Relaxed structures: TiSiO4

Shear strain was applied to TiSiO4 between [110] and [001]. The strain is the decrease of the right angle between them, in hundredths of a radian. Only the atoms relaxed in the strained cells.

TiSiO4 (F-43m), +1.2% shear strain between [110] and [001], relaxed in PBE:
{"group": "Cm", "cell": {"a": 9.676, "b": 5.618, "c": 5.618, "beta": 124.81}, "sites": [["O", "2a", 0.3682, 0.5, 0.6052], ["O", "2a", 0.369, 0.5, 0.1316], ["O", "4b", 0.1314, 0.2628, 0.1319], ["Si", "2a", 0.25, 0.5, 0.2513], ["Ti", "2a", 0, 0, 0.9982]]}

TiSiO4 (F-43m), +2.4% shear strain between [110] and [001], relaxed in PBE:
{"group": "Cm", "cell": {"a": 9.621, "b": 5.618, "c": 5.619, "beta": 124.35}, "sites": [["O", "2a", 0.3678, 0.5, 0.6046], ["O", "2a", 0.3694, 0.5, 0.1316], ["O", "4b", 0.1314, 0.2628, 0.1324], ["Si", "2a", 0.25, 0.5, 0.2526], ["Ti", "2a", 0.0001, 0, 0.9964]]}

TiSiO4 (F-43m), +3.6% shear strain between [110] and [001], relaxed in PBE:
{"group": "Cm", "cell": {"a": 9.566, "b": 5.618, "c": 5.619, "beta": 123.88}, "sites": [["O", "2a", 0.3675, 0.5, 0.604], ["O", "2a", 0.3697, 0.5, 0.1316], ["O", "4b", 0.1314, 0.2628, 0.1329], ["Si", "2a", 0.2499, 0.5, 0.2539], ["Ti", "2a", 0.0002, 0, 0.9947]]}
